Relaxed structures: MgCrPd6

In MgCrPd6, one Cr atom in 4 was replaced by V or Cu. All runs used one cell of 32 atoms, in which the atoms and the lattice relaxed.

MgCrPd6 (Pmmm), spin-polarized, relaxed in r2SCAN:
{"group": "Pmmm", "cell": {"a": 3.912, "b": 3.915, "c": 7.811}, "sites": [["Cr", "1c", 0, 0, 0.5], ["Mg", "1a", 0, 0, 0], ["Pd", "1f", 0.5, 0.5, 0], ["Pd", "1h", 0.5, 0.5, 0.5], ["Pd", "2r", 0, 0.5, 0.2543], ["Pd", "2s", 0.5, 0, 0.2543]]}

MgCrPd6 (started in Pmmm), spin-polarized, relaxed in PBEsol:
{"group": "P4/mmm", "cell": {"a": 3.875, "c": 7.737}, "sites": [["Cr", "1b", 0, 0, 0.5], ["Mg", "1a", 0, 0, 0], ["Pd", "1c", 0.5, 0.5, 0], ["Pd", "1d", 0.5, 0.5, 0.5], ["Pd", "4i", 0, 0.5, 0.2581]]}

V substituting for Cr in MgCrPd6 (Pmmm), 1 in 4, spin-polarized, relaxed in r2SCAN:
{"group": "Cmmm", "cell": {"a": 7.819, "b": 15.619, "c": 7.817}, "sites": [["Cr", "2a", 0, 0, 0], ["Cr", "2b", 0, 0.5, 0], ["Cr", "2d", 0, 0, 0.5], ["Mg", "4i", 0, 0.2494, 0], ["Mg", "4j", 0, 0.2497, 0.5], ["Pd", "8m", 0.25, 0.25, 0.2503], ["Pd", "8n", 0, 0.122, 0.2502], ["Pd", "8n", 0, 0.3777, 0.2516], ["Pd", "8o", 0.2473, 0.5, 0.2523], ["Pd", "8p", 0.2497, 0.3777, 0], ["Pd", "8q", 0.2482, 0.3779, 0.5], ["V", "2c", 0, 0.5, 0.5]]}

V substituting for Cr in MgCrPd6 (Pmmm), 1 in 4, spin-polarized, relaxed in PBEsol:
{"group": "Cmmm", "cell": {"a": 7.743, "b": 15.473, "c": 7.741}, "sites": [["Cr", "2a", 0, 0, 0], ["Cr", "2b", 0, 0.5, 0], ["Cr", "2d", 0, 0, 0.5], ["Mg", "4i", 0, 0.2495, 0], ["Mg", "4j", 0, 0.2496, 0.5], ["Pd", "8m", 0.25, 0.25, 0.2497], ["Pd", "8n", 0, 0.1201, 0.2497], ["Pd", "8n", 0, 0.3791, 0.251], ["Pd", "8o", 0.2473, 0.5, 0.2527], ["Pd", "8p", 0.2499, 0.3799, 0], ["Pd", "8q", 0.249, 0.379, 0.5], ["V", "2c", 0, 0.5, 0.5]]}

V substituting for Cr in MgCrPd6 (Pmmm), 1 in 4, spin-polarized, relaxed in HSE06 (doubtful):
{"group": "Cmmm", "cell": {"a": 7.849, "b": 15.709, "c": 7.842}, "sites": [["Cr", "2a", 0, 0, 0], ["Cr", "2b", 0, 0.5, 0], ["Cr", "2d", 0, 0, 0.5], ["Mg", "4i", 0, 0.2499, 0], ["Mg", "4j", 0, 0.2499, 0.5], ["Pd", "8m", 0.25, 0.25, 0.25], ["Pd", "8n", 0, 0.1227, 0.25], ["Pd", "8n", 0, 0.3769, 0.2533], ["Pd", "8o", 0.2495, 0.5, 0.2506], ["Pd", "8p", 0.2471, 0.3763, 0], ["Pd", "8q", 0.2469, 0.3767, 0.5], ["V", "2c", 0, 0.5, 0.5]]}

Cu substituting for Cr in MgCrPd6 (Pmmm), 1 in 4, spin-polarized, relaxed in r2SCAN:
{"group": "Cmmm", "cell": {"a": 7.81, "b": 15.612, "c": 7.813}, "sites": [["Cr", "2a", 0, 0, 0], ["Cr", "2b", 0, 0.5, 0], ["Cr", "2c", 0, 0.5, 0.5], ["Cu", "2d", 0, 0, 0.5], ["Mg", "4i", 0, 0.2487, 0], ["Mg", "4j", 0, 0.2514, 0.5], ["Pd", "8m", 0.25, 0.25, 0.2505], ["Pd", "8n", 0, 0.1226, 0.2516], ["Pd", "8n", 0, 0.3773, 0.2497], ["Pd", "8o", 0.2498, 0, 0.2501], ["Pd", "8p", 0.2497, 0.123, 0], ["Pd", "8q", 0.2486, 0.1224, 0.5]]}

Cu substituting for Cr in MgCrPd6 (Pmmm), 1 in 4, spin-polarized, relaxed in PBEsol:
{"group": "Cmmm", "cell": {"a": 7.736, "b": 15.474, "c": 7.74}, "sites": [["Cr", "2a", 0, 0, 0], ["Cr", "2b", 0, 0.5, 0], ["Cr", "2c", 0, 0.5, 0.5], ["Cu", "2d", 0, 0, 0.5], ["Mg", "4i", 0, 0.2486, 0], ["Mg", "4j", 0, 0.251, 0.5], ["Pd", "8m", 0.25, 0.25, 0.2504], ["Pd", "8n", 0, 0.1213, 0.2502], ["Pd", "8n", 0, 0.3788, 0.2495], ["Pd", "8o", 0.2491, 0.5, 0.249], ["Pd", "8p", 0.2497, 0.3787, 0], ["Pd", "8q", 0.2499, 0.3788, 0.5]]}

Cu substituting for Cr in MgCrPd6 (Pmmm), 1 in 4, spin-polarized, relaxed in HSE06 (doubtful):
{"group": "Cmmm", "cell": {"a": 7.864, "b": 15.692, "c": 7.805}, "sites": [["Cr", "2a", 0, 0, 0], ["Cr", "2b", 0, 0.5, 0], ["Cr", "2d", 0, 0, 0.5], ["Cu", "2c", 0, 0.5, 0.5], ["Mg", "4i", 0, 0.2515, 0], ["Mg", "4j", 0, 0.2485, 0.5], ["Pd", "8m", 0.25, 0.25, 0.2491], ["Pd", "8n", 0, 0.1244, 0.2503], ["Pd", "8n", 0, 0.3769, 0.254], ["Pd", "8o", 0.2477, 0, 0.2509], ["Pd", "8p", 0.2463, 0.3766, 0], ["Pd", "8q", 0.2469, 0.3762, 0.5]]}
